Y2RhAl4Ge2 (I4/mmm)

The starting structure is a calculated one, made by putting other elements into a structure from the Materials Project or the Crystallography Open Database and relaxing it with the learned potential PET-OMat.

Our DFT code relaxed the cell in r2SCAN, with our DFT code's soft PAW datasets, plane waves to 500 eV, Gaussian smearing of 0.1 eV. A copy was also relaxed with PBEsol (our DFT code) and the machine-learned potential SevenNet-0.

Computing times, on virtual CPUs of a shared AMD EPYC server
Method | k-points | One run
r2SCAN (our DFT code) | 8×8×8 | 83 s on 1 CPU
r2SCAN (VASP) | 8×8×8 | not given
PBEsol (our DFT code) | 8×8×8 | 48 s on 1 CPU
r2SCAN+SOC (our DFT code) | 8×8×8 | 1.8 min on 2 CPUs
HSE06 (our DFT code) | 8×8×8 | 2.6 min on 12 CPUs
HISS (our DFT code) | 8×8×8 | 72 s on 12 CPUs
SevenNet-0 | n/a | under 1 s on 1 CPU
One run is the wall time to compute the 9-atom cell from scratch, at fixed geometry with those k-points, plus any analysis of its bands, orbitals and charges, which differs between methods.

The density of states is a broadened average over interpolated bands, and can be 20% or more from the value at the Fermi level itself.

{"space_group": "I4/mmm (No. 139)", "abc_angstrom": [4.187, 4.187, 19.588], "angles": [90, 90, 90], "sites": [["Al", "8g", 0, 0.5, 0.0683], ["Ge", "4e", 0, 0, 0.3363], ["Y", "4e", 0, 0, 0.1848], ["Rh", "2a", 0, 0, 0]]}

At 0 K, PBEsol finds no imaginary vibration at the zone centre, though SevenNet-0 finds it unstable, with imaginary vibration in a supercell of 36 atoms (down to 42i cm⁻¹).

Formation energy (eV/atom): r2SCAN gives −0.841, PBEsol gives −0.796, SevenNet-0 gives −0.795
Volume per atom (Å³): r2SCAN gives 19.08, PBEsol gives 18.73, SevenNet-0 gives 19.39
Bulk modulus (GPa): PBEsol gives 98, SevenNet-0 gives 88
Density of states at E_F (states/eV per atom): r2SCAN gives 0.24, PBEsol gives 0.28
Shear modulus (GPa): PBEsol gives 60, SevenNet-0 gives 21
Debye temperature from elasticity (K): PBEsol gives 422, SevenNet-0 gives 257
Highest phonon at Γ (cm⁻¹): PBEsol gives 368, SevenNet-0 gives 296

It has no band gap in r2SCAN. It has none in HSE06 or HISS either.